Relaxed structures: ScZr2Rh4Zn

Films of ScZr2Rh4Zn with (11-20) faces were cut to different thicknesses. Each has the bulk's composition, and bare surfaces. Indices refer to the conventional cell of the ordered crystal (R-3m). On the cubic axes of the simpler crystal in which Sc and Zn aren't told apart, (11-20) is of the type {110}. The in-plane lattice was held at the bulk's, and all atoms relaxed.

The (11-20) surface of ScZr2Rh4Zn (R-3m), 4.5 Å film, relaxed in r2SCAN:
16
Lattice="7.8332 -0.0023 0 -2.5948 7.3685 0 0 0 15.2391" pbc="T T F"
Sc -1.297 3.684 6.355
Zn 3.917 -0.001 6.529
Zr 1.444 1.799 6.54
Zr 3.794 5.567 6.54
Rh 4.029 2.698 6.577
Rh 1.209 4.668 6.577
Rh 6.502 0.919 6.709
Rh -1.264 6.447 6.709
Rh 0.034 2.763 8.53
Rh 5.205 4.603 8.53
Rh 2.507 0.984 8.662
Zr 5.092 1.883 8.699
Zn 2.619 3.683 8.711
Zr 0.146 5.483 8.699
Rh 2.732 6.382 8.662
Sc 0 0 8.884

The (11-20) surface of ScZr2Rh4Zn (R-3m), 4.5 Å film, relaxed in PBEsol:
16
Lattice="7.7771 -0.0036 0 -2.5775 7.3193 0 0 0 15.2391" pbc="T T F"
Sc -1.289 3.66 6.362
Zn 3.889 -0.002 6.526
Zr 1.429 1.79 6.536
Zr 3.771 5.526 6.536
Rh 3.996 2.681 6.591
Rh 1.203 4.634 6.591
Rh 6.459 0.911 6.718
Rh -1.259 6.404 6.718
Rh 0.03 2.745 8.521
Rh 5.17 4.571 8.521
Rh 2.492 0.975 8.648
Rh 2.708 6.341 8.648
Zr 5.06 1.866 8.703
Zn 2.6 3.658 8.713
Zr 0.14 5.45 8.703
Sc 0 0 8.877

The (11-20) surface of ScZr2Rh4Zn (R-3m), 6.7 Å film, relaxed in r2SCAN:
24
Lattice="7.8332 -0.0023 0 -2.5948 7.3685 0 0 0 17.4781" pbc="T T F"
Sc -1.297 3.684 6.348
Zn 3.917 -0.001 6.439
Zr 1.476 1.846 6.487
Zr 3.762 5.52 6.487
Rh 6.539 0.949 6.628
Rh 3.994 2.796 6.633
Rh 1.244 4.57 6.633
Rh -1.301 6.417 6.628
Sc 0 0 8.739
Rh 2.55 0.978 8.739
Zr 5.172 1.796 8.739
Rh 0.028 2.769 8.739
Zn 2.619 3.683 8.739
Rh 5.21 4.598 8.739
Zr 0.067 5.57 8.739
Rh 2.688 6.388 8.739
Rh 6.539 0.949 10.85
Rh 3.994 2.796 10.845
Rh 1.244 4.57 10.845
Rh -1.301 6.417 10.85
Zn 3.917 -0.001 11.039
Zr 1.476 1.846 10.991
Zr 3.762 5.52 10.991
Sc -1.297 3.684 11.13

The (11-20) surface of ScZr2Rh4Zn (R-3m), 6.7 Å film, relaxed in PBEsol:
24
Lattice="7.7771 -0.0036 0 -2.5775 7.3193 0 0 0 17.4781" pbc="T T F"
Sc -1.289 3.66 6.359
Zn 3.889 -0.002 6.461
Zr 1.457 1.827 6.497
Zr 3.743 5.489 6.497
Rh 6.496 0.943 6.642
Rh 3.961 2.776 6.645
Rh 1.238 4.54 6.645
Rh -1.296 6.373 6.642
Sc 0 0 8.739
Rh 2.531 0.97 8.739
Zr 5.136 1.787 8.739
Rh 0.028 2.749 8.739
Zn 2.6 3.658 8.739
Rh 5.171 4.567 8.739
Zr 0.063 5.528 8.739
Rh 2.668 6.346 8.739
Rh 6.496 0.943 10.836
Rh 3.961 2.776 10.833
Rh 1.238 4.54 10.833
Rh -1.296 6.373 10.836
Zn 3.889 -0.002 11.017
Zr 1.457 1.827 10.981
Zr 3.743 5.489 10.981
Sc -1.289 3.66 11.119

The (11-20) surface of ScZr2Rh4Zn (R-3m), 9.0 Å film, relaxed in r2SCAN:
32
Lattice="7.8332 -0.0023 0 -2.5948 7.3685 0 0 0 19.7172" pbc="T T F"
Sc -1.297 3.684 6.29
Zn 3.917 -0.001 6.452
Zr 1.471 1.835 6.502
Zr 3.767 5.531 6.502
Rh 6.554 0.951 6.634
Rh 3.996 2.804 6.609
Rh 1.243 4.562 6.609
Rh -1.316 6.415 6.634
Sc 0 0 8.749
Zr 5.138 1.791 8.684
Rh 0.009 2.765 8.686
Zn 2.619 3.683 8.714
Rh 5.229 4.601 8.686
Zr 0.1 5.575 8.684
Rh 2.556 0.943 8.756
Rh 2.682 6.423 8.756
Zn 3.917 -0.001 11.003
Rh 6.526 0.917 11.031
Zr 1.398 1.891 11.034
Rh 3.979 2.739 10.961
Sc -1.297 3.684 10.968
Rh 1.259 4.627 10.961
Zr 3.84 5.475 11.034
Rh -1.288 6.449 11.031
Rh 2.54 0.878 13.108
Rh -0.018 2.731 13.083
Rh 5.257 4.635 13.083
Rh 2.698 6.488 13.108
Zr 5.065 1.847 13.215
Zr 0.174 5.52 13.215
Zn 2.619 3.683 13.265
Sc 0 0 13.428

The (11-20) surface of ScZr2Rh4Zn (R-3m), 9.0 Å film, relaxed in PBEsol:
32
Lattice="7.7771 -0.0036 0 -2.5775 7.3193 0 0 0 19.7172" pbc="T T F"
Sc -1.289 3.66 6.314
Zn 3.889 -0.002 6.478
Zr 1.455 1.82 6.517
Zr 3.745 5.496 6.517
Rh 3.964 2.782 6.632
Rh 1.235 4.534 6.632
Rh 6.509 0.941 6.658
Rh -1.31 6.374 6.658
Zr 5.106 1.78 8.699
Rh 0.01 2.746 8.69
Zn 2.6 3.658 8.729
Rh 5.19 4.569 8.69
Zr 0.093 5.536 8.699
Sc 0 0 8.758
Rh 2.539 0.937 8.761
Rh 2.66 6.379 8.761
Zn 3.889 -0.002 10.988
Rh 6.478 0.91 11.028
Zr 1.382 1.876 11.018
Rh 3.949 2.719 10.956
Sc -1.289 3.66 10.959
Rh 1.251 4.596 10.956
Zr 3.817 5.439 11.018
Rh -1.279 6.406 11.028
Rh 2.524 0.874 13.085
Rh -0.021 2.715 13.059
Rh 5.221 4.601 13.059
Rh 2.676 6.442 13.085
Zr 5.034 1.836 13.2
Zn 2.6 3.658 13.239
Zr 0.166 5.48 13.2
Sc 0 0 13.403

The (11-20) surface of ScZr2Rh4Zn (R-3m), 11.2 Å film, relaxed in r2SCAN:
40
Lattice="7.8332 -0.0023 0 -2.5948 7.3685 0 0 0 21.9563" pbc="T T F"
Sc -1.297 3.684 6.266
Zn 3.917 -0.001 6.44
Zr 1.459 1.834 6.478
Zr 3.78 5.532 6.478
Rh 6.553 0.966 6.627
Rh 3.981 2.807 6.616
Rh 1.257 4.559 6.616
Rh -1.315 6.4 6.627
Sc 0 0 8.708
Zr 5.136 1.801 8.685
Rh 0.006 2.77 8.695
Zn 2.619 3.683 8.722
Rh 5.233 4.596 8.695
Zr 0.103 5.565 8.685
Rh 2.563 0.945 8.752
Rh 2.675 6.421 8.752
Zn 3.917 -0.001 10.978
Rh 6.547 0.926 10.978
Zr 1.404 1.895 10.978
Rh 3.971 2.771 10.978
Sc -1.297 3.684 10.978
Rh 1.268 4.595 10.978
Zr 3.834 5.471 10.978
Rh -1.308 6.441 10.978
Sc 0 0 13.248
Rh 2.563 0.945 13.204
Zn 2.619 3.683 13.234
Rh 2.675 6.421 13.204
Zr 5.136 1.801 13.272
Rh 0.006 2.77 13.261
Rh 5.233 4.596 13.261
Zr 0.103 5.565 13.272
Rh 6.553 0.966 15.33
Rh 3.981 2.807 15.341
Rh 1.257 4.559 15.341
Rh -1.315 6.4 15.33
Zn 3.917 -0.001 15.516
Zr 1.459 1.834 15.479
Zr 3.78 5.532 15.479
Sc -1.297 3.684 15.69

The (11-20) surface of ScZr2Rh4Zn (R-3m), 11.2 Å film, relaxed in PBEsol:
40
Lattice="7.7771 -0.0036 0 -2.5775 7.3193 0 0 0 21.9563" pbc="T T F"
Sc -1.289 3.66 6.301
Zn 3.889 -0.002 6.471
Zr 1.444 1.819 6.501
Zr 3.756 5.497 6.501
Rh 3.949 2.786 6.646
Rh 1.25 4.53 6.646
Rh 6.507 0.954 6.658
Rh -1.308 6.362 6.658
Sc 0 0 8.724
Zr 5.102 1.788 8.705
Rh 0.004 2.751 8.707
Zn 2.6 3.658 8.743
Rh 5.195 4.565 8.707
Zr 0.098 5.527 8.705
Rh 2.543 0.94 8.765
Rh 2.656 6.376 8.765
Zn 3.889 -0.002 10.978
Rh 6.5 0.917 10.978
Zr 1.389 1.881 10.978
Rh 3.941 2.75 10.978
Sc -1.289 3.66 10.978
Rh 1.259 4.566 10.978
Zr 3.811 5.434 10.978
Rh -1.3 6.398 10.978
Sc 0 0 13.232
Rh 2.543 0.94 13.192
Rh 0.004 2.751 13.25
Zn 2.6 3.658 13.213
Rh 5.195 4.565 13.25
Rh 2.656 6.376 13.192
Zr 5.102 1.788 13.251
Zr 0.098 5.527 13.251
Rh 6.507 0.954 15.299
Rh 3.949 2.786 15.311
Rh 1.25 4.53 15.311
Rh -1.308 6.362 15.299
Zn 3.889 -0.002 15.485
Zr 1.444 1.819 15.455
Zr 3.756 5.497 15.455
Sc -1.289 3.66 15.655
